Cubic CsKPdF6 from first principles

This crystal was modelled from CsKNiF6 (F-43m; itself made from K2NiF6 by substitution) by replacing Ni by Pd.

Structure relaxed by PBEsol in the program GPAW. Also run on that structure: the hybrid HSEsol (VASP). Relaxed separately: the machine-learned potential PET-OMAD-S+D3(BJ) and SCAN (GPAW).

Computing times, on virtual CPUs of a shared server
Method | k-points | One run
PBEsol (GPAW) | 6×6×6 | 3.5 min on 2 CPUs
SCAN (GPAW) | 6×6×6 | 11 min on 8 CPUs
HSEsol (VASP) | 3×3×3 | not given
PET-OMAD-S+D3(BJ) | n/a | under 1 s on 1 CPU
One run is the wall time to compute the 9-atom cell from scratch, at fixed geometry with those k-points, plus any analysis of its bands, orbitals and charges, which differs between methods.

The HSEsol k-mesh misses a band edge, which was reached by a step of 0.09 eV along the PBEsol bands.

The crystal is cubic (F-43m). Its primitive cell in fractional coordinates:
a, b, c = 6.142, 6.142, 6.142 Å; α, β, γ = 60°, 60°, 60°
F 0.7783 0.7783 0.2217
F 0.7783 0.2217 0.7783
F 0.2217 0.7783 0.2217
F 0.2217 0.2217 0.7783
F 0.2217 0.7783 0.7783
F 0.7783 0.2217 0.2217
K 0.75 0.75 0.75
Pd 0 0 0
Cs 0.25 0.25 0.25

Pd has 6 F at 1.93 Å.

Property | Method and value
Band gap (eV) | PBEsol gives 2.28, HSEsol gives 4.43, SCAN gives 2.89
Formation energy (eV/atom) | PBEsol gives −2.105, SCAN gives −2.314
Volume per atom (Å³) | PBEsol gives 18.20, PET-OMAD-S+D3(BJ) gives 17.22, SCAN gives 17.32
Bulk modulus (GPa) | PBEsol gives 16, PET-OMAD-S+D3(BJ) gives 19
Harmonic-mean electron mass (m_e) | PBEsol gives 2.665
Shear modulus (GPa) | PBEsol gives 7, PET-OMAD-S+D3(BJ) gives 8

In PBEsol the gap is direct; the valence edge is mainly Pd d and F p; the conduction edge is mainly Pd d and F p. Local-orbital PBE in the program CP2K disagrees on the volume per atom, giving 20.06 Å³.

At 0 K, PBEsol finds no imaginary vibration at the zone centre.